Relaxed structures: Zr2N2Se

Films of Zr2N2Se with (10-11) faces were cut to different thicknesses. Each has the bulk's composition, and bare surfaces. The in-plane lattice was held at the bulk's, and all atoms relaxed.

Zr2N2Se (P63/mmc), relaxed in HSE06:
{"group": "P6_3/mmc", "cell": {"a": 3.638, "c": 13.203}, "sites": [["N", "4f", "1/3", "2/3", 0.5658], ["Se", "2b", 0, 0, 0.25], ["Zr", "4f", "1/3", "2/3", 0.098]]}

Zr2N2Se (P63/mmc), relaxed in r2SCAN+rVV10:
{"group": "P6_3/mmc", "cell": {"a": 3.644, "c": 13.221}, "sites": [["N", "4f", "1/3", "2/3", 0.566], ["Se", "2b", 0, 0, 0.25], ["Zr", "4f", "1/3", "2/3", 0.0985]]}

The (10-11) surface of Zr2N2Se (P63/mmc), 6.1 Å film, relaxed in HSE06:
20
Lattice="3.6378 0 0 -1.8189 13.5709 0 0 0 18.4974" pbc="T T F"
N 0 7.229 6.574
Se 1.819 10.467 6.897
N 1.819 0.422 7.066
Se 1.819 3.61 7.237
Zr 0 5.555 7.408
Zr 0 1.241 7.693
Zr 0 12.243 8.035
Zr 0 8.473 8.093
N 1.819 13.008 8.871
N 0 6.49 9.164
N 1.819 8.553 9.333
N 0 2.034 9.626
Zr 1.819 6.569 10.404
Zr 1.819 2.799 10.463
Zr 0 0.231 10.804
Zr 1.819 9.487 11.09
Se 0 11.432 11.26
N 1.819 1.049 11.432
Se 0 4.575 11.6
N 1.819 7.813 11.923

The (10-11) surface of Zr2N2Se (P63/mmc), 6.1 Å film, relaxed in PBEsol:
20
Lattice="3.6267 0 0 -1.8133 13.492 0 0 0 18.4974" pbc="T T F"
N 0 7.181 6.572
Se 1.813 10.387 6.916
N 1.813 0.407 7.054
Se 1.813 3.56 7.286
Zr 0 5.5 7.425
Zr 0 1.233 7.692
Zr 0 8.431 8.1
Zr 0 12.155 8.055
N 1.813 12.928 8.873
N 0 6.454 9.168
N 1.813 8.501 9.329
N 0 2.027 9.624
Zr 1.813 2.799 10.442
Zr 1.813 6.524 10.397
Zr 0 0.23 10.806
Zr 1.813 9.455 11.073
Se 0 11.395 11.211
N 1.813 1.056 11.443
Se 0 4.568 11.581
N 1.813 7.774 11.926

The (10-11) surface of Zr2N2Se (P63/mmc), 6.1 Å film, relaxed in r2SCAN:
20
Lattice="3.6523 0 0 -1.8261 13.6348 0 0 0 18.4974" pbc="T T F"
N 0 7.264 6.565
Se 1.826 10.519 6.897
N 1.826 0.428 7.053
Se 1.826 3.634 7.262
Zr 0 5.578 7.41
Zr 0 1.252 7.686
Zr 0 12.302 8.028
Zr 0 8.519 8.086
N 1.826 13.073 8.868
N 0 6.522 9.169
N 1.826 8.591 9.329
N 0 2.041 9.63
Zr 1.826 6.594 10.411
Zr 1.826 2.811 10.469
Zr 0 0.226 10.812
Zr 1.826 9.535 11.087
Se 0 11.479 11.235
N 1.826 1.051 11.445
Se 0 4.594 11.6
N 1.826 7.849 11.932

The (10-11) surface of Zr2N2Se (P63/mmc), 6.1 Å film, relaxed in r2SCAN+rVV10:
20
Lattice="3.6437 0 0 -1.8218 13.5931 0 0 0 18.4974" pbc="T T F"
N 0 7.244 6.564
Se 1.822 10.48 6.9
N 1.822 0.42 7.05
Se 1.822 3.614 7.279
Zr 0 5.559 7.41
Zr 0 1.248 7.684
Zr 0 12.258 8.036
Zr 0 8.498 8.088
N 1.822 13.031 8.871
N 0 6.5 9.167
N 1.822 8.567 9.331
N 0 2.036 9.627
Zr 1.822 6.569 10.41
Zr 1.822 2.809 10.461
Zr 0 0.226 10.813
Zr 1.822 9.508 11.088
Se 0 11.453 11.218
N 1.822 1.054 11.447
Se 0 4.587 11.598
N 1.822 7.823 11.934

The (10-11) surface of Zr2N2Se (P63/mmc), 9.2 Å film, relaxed in HSE06:
30
Lattice="3.6378 0 0 -1.8189 13.5709 0 0 0 21.5521" pbc="T T F"
N 0 7.478 6.58
Se 1.819 10.412 6.779
N 1.819 0.679 7.045
Zr 0 5.721 7.217
Se 1.819 3.806 7.505
Zr 0 12.303 7.722
Zr 0 1.357 7.809
Zr 0 8.596 8.222
N 1.819 13.019 8.618
N 0 6.488 9.052
N 1.819 8.487 9.502
N 0 1.79 9.942
Zr 1.819 6.458 10.156
Se 0 11.154 10.228
Zr 1.819 13.316 10.665
Zr 1.819 2.462 10.887
Se 0 4.624 11.325
Zr 1.819 9.319 11.397
N 1.819 0.417 11.61
N 1.819 7.291 12.05
N 0 9.29 12.5
N 1.819 2.758 12.934
Zr 0 7.182 13.33
Zr 1.819 0.85 13.743
Zr 0 3.475 13.83
Se 1.819 11.971 14.048
Zr 0 10.057 14.335
N 0 1.528 14.507
Se 1.819 5.366 14.773
N 0 8.3 14.972

The (10-11) surface of Zr2N2Se (P63/mmc), 9.2 Å film, relaxed in PBEsol:
30
Lattice="3.6267 0 0 -1.8133 13.492 0 0 0 21.5521" pbc="T T F"
N 0 7.432 6.585
Se 1.813 10.331 6.801
N 1.813 0.694 7.046
Zr 0 5.669 7.247
Se 1.813 3.776 7.691
Zr 0 12.231 7.726
Zr 0 1.367 7.831
Zr 0 8.558 8.238
N 1.813 12.933 8.622
N 0 6.457 9.063
N 1.813 8.446 9.501
N 0 1.781 9.949
Zr 1.813 6.408 10.158
Se 0 11.078 10.213
Zr 1.813 13.225 10.677
Zr 1.813 2.461 10.875
Se 0 4.608 11.339
Zr 1.813 9.278 11.394
N 1.813 0.413 11.603
N 1.813 7.24 12.051
N 0 9.23 12.489
N 1.813 2.753 12.931
Zr 0 7.128 13.314
Zr 1.813 0.827 13.721
Zr 0 3.455 13.826
Se 1.813 11.911 13.861
Zr 0 10.017 14.305
N 0 1.5 14.506
Se 1.813 5.355 14.751
N 0 8.254 14.967

The (10-11) surface of Zr2N2Se (P63/mmc), 9.2 Å film, relaxed in r2SCAN:
30
Lattice="3.6523 0 0 -1.8261 13.6348 0 0 0 21.5521" pbc="T T F"
N 0 7.502 6.565
Se 1.826 10.459 6.776
N 1.826 0.68 7.028
Zr 0 5.734 7.216
Se 1.826 3.819 7.516
Zr 0 12.359 7.714
Zr 0 1.367 7.797
Zr 0 8.635 8.206
N 1.826 13.082 8.611
N 0 6.517 9.051
N 1.826 8.525 9.494
N 0 1.797 9.938
Zr 1.826 6.485 10.161
Se 0 11.21 10.228
Zr 1.826 13.377 10.668
Zr 1.826 2.475 10.884
Se 0 4.642 11.324
Zr 1.826 9.367 11.391
N 1.826 0.42 11.614
N 1.826 7.327 12.059
N 0 9.335 12.501
N 1.826 2.77 12.941
Zr 0 7.217 13.346
Zr 1.826 0.85 13.755
Zr 0 3.493 13.838
Se 1.826 12.033 14.036
Zr 0 10.118 14.336
N 0 1.537 14.524
Se 1.826 5.393 14.776
N 0 8.35 14.987

The (10-11) surface of Zr2N2Se (P63/mmc), 9.2 Å film, relaxed in r2SCAN+rVV10:
30
Lattice="3.6437 0 0 -1.8218 13.5931 0 0 0 21.5521" pbc="T T F"
N 0 7.48 6.57
Se 1.822 10.424 6.78
N 1.822 0.688 7.029
Zr 0 5.716 7.228
Se 1.822 3.811 7.626
Zr 0 12.324 7.715
Zr 0 1.372 7.807
Zr 0 8.616 8.215
N 1.822 13.042 8.615
N 0 6.503 9.055
N 1.822 8.502 9.495
N 0 1.793 9.943
Zr 1.822 6.459 10.163
Se 0 11.167 10.219
Zr 1.822 13.329 10.675
Zr 1.822 2.475 10.877
Se 0 4.637 11.333
Zr 1.822 9.345 11.389
N 1.822 0.418 11.609
N 1.822 7.302 12.057
N 0 9.3 12.497
N 1.822 2.762 12.937
Zr 0 7.188 13.337
Zr 1.822 0.839 13.745
Zr 0 3.48 13.837
Se 1.822 11.993 13.926
Zr 0 10.088 14.324
N 0 1.523 14.523
Se 1.822 5.38 14.772
N 0 8.324 14.982

The (10-11) surface of Zr2N2Se (P63/mmc), 12.2 Å film, relaxed in HSE06:
40
Lattice="3.6378 0 0 -1.8189 13.5709 0 0 0 24.6068" pbc="T T F"
N 0 7.523 6.582
Se 1.819 10.424 6.735
N 1.819 0.718 7.037
Zr 0 5.754 7.178
Se 1.819 3.851 7.471
Zr 0 12.321 7.667
Zr 0 1.381 7.815
Zr 0 8.627 8.238
N 1.819 13.025 8.577
N 0 6.482 9.039
N 1.819 8.49 9.516
N 0 1.812 9.953
Zr 1.819 6.459 10.101
Se 0 11.078 10.121
Zr 1.819 13.248 10.635
Zr 1.819 2.414 10.937
Se 0 4.602 11.42
Zr 1.819 9.367 11.438
N 1.819 0.395 11.522
N 1.819 7.293 12.009
N 0 9.221 12.597
N 1.819 2.548 13.085
Zr 0 7.146 13.169
Se 1.819 11.911 13.187
Zr 1.819 0.529 13.67
Zr 0 3.265 13.971
Se 1.819 5.436 14.486
Zr 0 10.054 14.505
N 0 1.131 14.654
N 0 8.024 15.091
N 1.819 10.031 15.567
N 0 3.488 16.03
Zr 1.819 7.887 16.369
Zr 0 1.562 16.792
Zr 1.819 4.192 16.94
Se 0 12.663 17.136
Zr 1.819 10.76 17.429
N 1.819 2.225 17.57
Se 0 6.089 17.872
N 1.819 8.991 18.025

The (10-11) surface of Zr2N2Se (P63/mmc), 12.2 Å film, relaxed in PBEsol:
40
Lattice="3.6267 0 0 -1.8133 13.492 0 0 0 24.6068" pbc="T T F"
N 0 7.472 6.591
Se 1.813 10.341 6.77
N 1.813 0.737 7.042
Zr 0 5.698 7.218
Se 1.813 3.821 7.707
Zr 0 12.251 7.676
Zr 0 1.394 7.841
Zr 0 8.584 8.262
N 1.813 12.943 8.58
N 0 6.454 9.056
N 1.813 8.447 9.523
N 0 1.797 9.97
Zr 1.813 6.401 10.114
Se 0 11.012 10.119
Zr 1.813 13.163 10.644
Zr 1.813 2.411 10.937
Se 0 4.588 11.433
Zr 1.813 9.32 11.441
N 1.813 0.38 11.532
N 1.813 7.242 12.015
N 0 9.176 12.591
N 1.813 2.545 13.075
Zr 0 7.098 13.166
Se 1.813 11.829 13.173
Zr 1.813 0.515 13.67
Zr 0 3.254 13.962
Se 1.813 5.405 14.488
Zr 0 10.016 14.493
N 0 1.128 14.636
N 0 7.971 15.084
N 1.813 9.964 15.551
N 0 3.475 16.027
Zr 1.813 7.834 16.345
Zr 0 1.531 16.765
Zr 1.813 4.167 16.93
Se 0 12.597 16.9
Zr 1.813 10.719 17.388
N 1.813 2.188 17.565
Se 0 6.077 17.837
N 1.813 8.945 18.015

The (10-11) surface of Zr2N2Se (P63/mmc), 12.2 Å film, relaxed in r2SCAN:
40
Lattice="3.6523 0 0 -1.8261 13.6348 0 0 0 24.6068" pbc="T T F"
N 0 7.548 6.561
Se 1.826 10.472 6.725
N 1.826 0.72 7.015
Zr 0 5.767 7.171
Se 1.826 3.864 7.488
Zr 0 12.377 7.651
Zr 0 1.391 7.798
Zr 0 8.665 8.218
N 1.826 13.088 8.564
N 0 6.51 9.032
N 1.826 8.526 9.502
N 0 1.819 9.943
Zr 1.826 6.483 10.1
Se 0 11.129 10.113
Zr 1.826 13.309 10.632
Zr 1.826 2.428 10.929
Se 0 4.621 11.413
Zr 1.826 9.411 11.43
N 1.826 0.397 11.52
N 1.826 7.327 12.01
N 0 9.264 12.597
N 1.826 2.56 13.087
Zr 0 7.18 13.177
Se 1.826 11.97 13.193
Zr 1.826 0.529 13.678
Zr 0 3.282 13.975
Se 1.826 5.462 14.494
Zr 0 10.108 14.507
N 0 1.137 14.663
N 0 8.066 15.104
N 1.826 10.081 15.575
N 0 3.504 16.043
Zr 1.826 7.926 16.388
Zr 0 1.566 16.809
Zr 1.826 4.214 16.955
Se 0 12.727 17.119
Zr 1.826 10.825 17.436
N 1.826 2.237 17.592
Se 0 6.12 17.881
N 1.826 9.044 18.046

The (10-11) surface of Zr2N2Se (P63/mmc), 12.2 Å film, relaxed in r2SCAN+rVV10:
40
Lattice="3.6437 0 0 -1.8218 13.5931 0 0 0 24.6068" pbc="T T F"
N 0 7.521 6.57
Se 1.822 10.436 6.737
N 1.822 0.729 7.018
Zr 0 5.746 7.19
Se 1.822 3.856 7.622
Zr 0 12.343 7.656
Zr 0 1.398 7.81
Zr 0 8.644 8.232
N 1.822 13.05 8.569
N 0 6.5 9.041
N 1.822 8.503 9.508
N 0 1.813 9.954
Zr 1.822 6.454 10.107
Se 0 11.095 10.112
Zr 1.822 13.266 10.637
Zr 1.822 2.427 10.929
Se 0 4.615 11.422
Zr 1.822 9.387 11.432
N 1.822 0.392 11.524
N 1.822 7.303 12.012
N 0 9.238 12.595
N 1.822 2.555 13.083
Zr 0 7.153 13.175
Se 1.822 11.926 13.185
Zr 1.822 0.521 13.678
Zr 0 3.274 13.97
Se 1.822 5.446 14.494
Zr 0 10.086 14.499
N 0 1.135 14.653
N 0 8.038 15.099
N 1.822 10.041 15.566
N 0 3.491 16.038
Zr 1.822 7.897 16.374
Zr 0 1.549 16.796
Zr 1.822 4.197 16.951
Se 0 12.685 16.984
Zr 1.822 10.794 17.417
N 1.822 2.218 17.589
Se 0 6.105 17.87
N 1.822 9.019 18.037
